Computed properties of In3PBi2 (P3m1)

This crystal was derived from In3PSb2 (P3m1; itself made from InSb by substitution) by replacing Sb by Bi.

Our DFT code relaxed the cell in r2SCAN, with our DFT code's soft PAW datasets, plane waves to 500 eV, Gaussian smearing of 0.1 eV. A copy was also relaxed with PBEsol (our DFT code) and the machine-learned potential PET-OMat-S.

Computing times, on virtual CPUs of a shared Intel Xeon (Granite Rapids) server
Method | k-points | One run
r2SCAN (our DFT code) | 10×10×4 | 3.9 min on 1 CPU
r2SCAN (VASP) | 10×10×4 | not given
PBEsol (our DFT code) | 10×10×4 | 1.9 min on 1 CPU
r2SCAN+SOC (our DFT code) | 10×10×4 | 9.6 min on 2 CPUs
HSEsol (our DFT code) | 6×6×2 | 3.3 min on 2 CPUs
PET-OMat-S | n/a | under 1 s on 1 CPU
One run is the wall time to compute the 6-atom cell from scratch, at fixed geometry with those k-points, plus any analysis of its bands, orbitals and charges, which differs between methods.

The formation energy's elemental references include orthorhombic P.

The crystal is trigonal (P3m1). Its primitive cell in extended XYZ format, in Å:
6
Lattice="4.5691 0 0 -2.2846 3.957 0 0 0 11.2798" pbc="T T T"
P 2.285 1.319 6.597
In 0 0 0.015
In 2.285 1.319 4.032
In 0 2.638 7.267
Bi 0 0 2.914
Bi 0 2.638 10.194

Property | r2SCAN | PBEsol | PET-OMat-S
Formation energy (eV/atom) | −0.095 | 0.043 | 0.017
Volume per atom (Å³) | 33.99 | 33.44 | 35.43
Bulk modulus (GPa) | n/a | 42 | 34
Shear modulus (GPa) | n/a | 16 | 16
Debye temperature from elasticity (K) | n/a | 161 | 161
Highest TO phonon at Γ (cm⁻¹) | n/a | 279 | 267

It has no band gap in r2SCAN.

At 0 K, PBEsol finds no imaginary vibration at the zone centre, though PET-OMat-S finds a vibration that is very soft or unstable.